Relaxed structures: LaNiGe2Si

In LaNiGe2Si, every Ni atom was replaced by Cu, Ir or Pt. Each began in the structure of LaNiGe2Si, and the atoms and the lattice relaxed within its symmetry.

LaNiGe2Si (I4mm), relaxed in PBEsol (our DFT code):
{"group": "I4mm", "cell": {"a": 4.321, "c": 9.479}, "sites": [["Ge", "4b", 0, 0.5, 0.2556], ["La", "2a", 0, 0, 0.9992], ["Ni", "2a", 0, 0, 0.6494], ["Si", "2a", 0, 0, 0.4121]]}

LaNiGe2Si (I4mm), relaxed in optB88-vdW (VASP):
{"group": "I4mm", "cell": {"a": 4.404, "c": 9.645}, "sites": [["Ge", "4b", 0, 0.5, 0.2552], ["La", "2a", 0, 0, 0.9988], ["Ni", "2a", 0, 0, 0.6492], ["Si", "2a", 0, 0, 0.4135]]}

LaNiGe2Si (I4mm), relaxed in r2SCAN+rVV10 (our DFT code):
{"group": "I4mm", "cell": {"a": 4.346, "c": 9.51}, "sites": [["Ge", "4b", 0, 0.5, 0.2559], ["La", "2a", 0, 0, 0.9997], ["Ni", "2a", 0, 0, 0.6492], ["Si", "2a", 0, 0, 0.4111]]}

LaCuGe2Si (I4mm), relaxed in PBEsol (our DFT code):
{"group": "I4mm", "cell": {"a": 4.477, "c": 9.22}, "sites": [["Cu", "2a", 0, 0, 0.6448], ["Ge", "4b", 0, 0.5, 0.2612], ["La", "2a", 0, 0, 0.0106], ["Si", "2a", 0, 0, 0.3942]]}

LaCuGe2Si (I4mm), relaxed in optB88-vdW (VASP):
{"group": "I4mm", "cell": {"a": 4.573, "c": 9.375}, "sites": [["Cu", "2a", 0, 0, 0.6434], ["Ge", "4b", 0, 0.5, 0.2615], ["La", "2a", 0, 0, 0.0112], ["Si", "2a", 0, 0, 0.3944]]}

LaIrGe2Si (I4mm), relaxed in optB88-vdW (VASP):
{"group": "I4mm", "cell": {"a": 4.455, "c": 10.036}, "sites": [["Ge", "4b", 0, 0.5, 0.2587], ["Ir", "2a", 0, 0, 0.6455], ["La", "2a", 0, 0, 0.9951], ["Si", "2a", 0, 0, 0.414]]}

LaPtGe2Si (I4mm), relaxed in optB88-vdW (VASP):
{"group": "I4mm", "cell": {"a": 4.529, "c": 9.834}, "sites": [["Ge", "4b", 0, 0.5, 0.2624], ["La", "2a", 0, 0, 0.0013], ["Pt", "2a", 0, 0, 0.6433], ["Si", "2a", 0, 0, 0.4025]]}

LaPtGe2Si (I4mm), relaxed in r2SCAN+rVV10 (our DFT code):
{"group": "I4mm", "cell": {"a": 4.472, "c": 9.692}, "sites": [["Ge", "4b", 0, 0.5, 0.2624], ["La", "2a", 0, 0, 0.0015], ["Pt", "2a", 0, 0, 0.6446], ["Si", "2a", 0, 0, 0.401]]}

LaPtGe2Si (I4mm), held on the lattice of LaNiGe2Si, relaxed in r2SCAN (our DFT code):
{"group": "I4mm", "cell": {"a": 4.36, "c": 9.547}, "sites": [["Ge", "4b", 0, 0.5, 0.2638], ["La", "2a", 0, 0, 0.0026], ["Pt", "2a", 0, 0, 0.6423], ["Si", "2a", 0, 0, 0.3994]]}

LaPtGe2Si (I4mm), held on the lattice of LaNiGe2Si, relaxed in PBEsol (our DFT code):
{"group": "I4mm", "cell": {"a": 4.321, "c": 9.479}, "sites": [["Ge", "4b", 0, 0.5, 0.2641], ["La", "2a", 0, 0, 0.0027], ["Pt", "2a", 0, 0, 0.6418], ["Si", "2a", 0, 0, 0.3993]]}

LaPtGe2Si (I4mm), held on the lattice of LaNiGe2Si, relaxed in optB88-vdW (VASP):
{"group": "I4mm", "cell": {"a": 4.404, "c": 9.645}, "sites": [["Ge", "4b", 0, 0.5, 0.2639], ["La", "2a", 0, 0, 0.0029], ["Pt", "2a", 0, 0, 0.6411], ["Si", "2a", 0, 0, 0.4002]]}
